Ca3GeN3 (R-3)

The starting structure is a calculated one from the Open Quantum Materials Database.

How was it computed?
The geometry is from r2SCAN (our DFT code, 500 eV cutoff) under symmetry constraints. Values from the hybrid HSE06 (our DFT code) follow a separate relaxation.

Computing times, on virtual CPUs of a shared AMD EPYC server
Method | k-points | One run
r2SCAN (our DFT code) | 4×4×4 | 40 s on 1 CPU
r2SCAN+SOC (our DFT code) | 4×4×4 | 47 s on 2 CPUs
HLE17 (VASP) | 4×4×4 | not given
HSE06 (our DFT code) | 3×3×3 | 66 s on 1 CPU
One run is the wall time to compute the 14-atom cell from scratch, at fixed geometry with those k-points, plus any analysis of its bands, orbitals and charges, which differs between methods. Semilocal runs correct the energies, forces and stresses of HSE06 (our DFT code) for a coarse k-mesh, and a single run's time leaves them out.

For the thermal conductivity, force constants were fitted to randomly displaced supercells, with k-meshes of their own, for the phonons' Boltzmann equation with three-phonon, four-phonon and isotope scattering. The crystal is perfect, ordered and at its 0 K volume, and conduction and scattering by electrons are left out. With r2SCAN or PBEsol, half of about 90 measured crystals came within a fifth and nine in ten within a factor of 2, not counting the softest and most anharmonic, for which no value is given. Heat that tunnels between modes is added, by Wigner's formula. A learned potential lacks long-range dipole forces, and is typically 10 to 25% from DFT. The HSE06 k-mesh is coarse, which can put its gap about 0.05 eV off.

Where are the atoms?
The crystal is trigonal, R-3 (No. 148, hexagonal axes), with a = 9.176 Å, c = 9.289 Å. Its sites are N 18f (0.4524, 0.1617, 0.028); Ca 18f (0.0470, 0.2783, 0.175); Ge 6c (0, 0, 0.369).

What does the calculation predict?
Property | r2SCAN | HSE06
Band gap (eV) | 0.79 | 1.27
Formation energy (eV/atom) | −0.987 | −0.811
Volume per atom (Å³) | 16.13 | 16.15
Mean lattice thermal conductivity at 300 K (W/(m K)) | 6.98 | n/a

In r2SCAN the gap is indirect; the valence edge is mainly N p. Local-orbital optB88-vdW in the program SIESTA disagrees on the formation energy, giving −1.247 eV/atom. The hybrid M11 in the program VASP has no result, as it failed a test of convergence.

What has been measured?
The measured lattice constant a is 9.2078 Å (quoted by Wikipedia (n.d.), quoting Link et al., 2021), while r2SCAN gives 9.176 Å. The measured lattice constant c is 9.2679 Å (quoted by Wikipedia (n.d.), quoting Link et al., 2021), while r2SCAN gives 9.289 Å. The measured volume per atom is 16.2 Å³ (quoted by Wikipedia (n.d.), quoting Link et al., 2021), while r2SCAN gives 16.13 Å³.

What is known of its stability?
At 0 K, r2SCAN finds no imaginary vibration at the zone centre.